Computed properties of InCuO (P-42m)

The starting structure is that of Cu2O (Pn-3m), with 1/2 of the Cu replaced by In in one ordered arrangement.

How was it computed?
We optimised the atoms and lattice with plane-wave PBE, keeping the symmetry. For comparison we relaxed it with the machine-learned potential MACE-MPA-0.

Computing times, on virtual CPUs of a shared Intel Xeon (Granite Rapids) server
Method | k-points | One run
PBE | 8×8×3 | 2.6 min on 1 CPU
r2SCAN | 8×8×3 | 4.9 min on 2 CPUs
MACE-MPA-0 | n/a | under 1 s on 1 CPU
One run is the wall time to compute the 12-atom cell from scratch, at fixed geometry with those k-points, plus any analysis of its bands, orbitals and charges, which differs between methods.

A machine-learned potential finds that this structure, once disturbed, distorts and gains at least 124 meV per atom. The density of states is a broadened average over interpolated bands, and can be 20% or more from the value at the Fermi level itself.

What does the calculation predict?
Property | Method and value
Formation energy (eV/atom) | PBE gives −0.375, MACE-MPA-0 gives −0.528
Volume per atom (Å³) | PBE gives 17.95, MACE-MPA-0 gives 17.89
Density of states within 0.4 eV of E_F (states/eV per atom) | PBE gives 0.41

It has no band gap in PBE.

What is known of its stability?
At 0 K, MACE-MPA-0 finds it unstable, with imaginary vibration at the zone centre (down to 26i cm⁻¹).

Where are the atoms?
data_InCuO
_symmetry_space_group_name_H-M 'P-42m'
_symmetry_Int_Tables_number 111
_cell_length_a 4.404
_cell_length_b 4.404
_cell_length_c 11.107
_cell_angle_alpha 90
_cell_angle_beta 90
_cell_angle_gamma 90
loop_
_atom_site_label
_atom_site_fract_x
_atom_site_fract_y
_atom_site_fract_z
O1 0.5 0.5 0.178
O2 0 0 0
O3 0 0 0.5
Cu1 0.2575 0.7425 0.086
In1 0.254 0.254 0.3489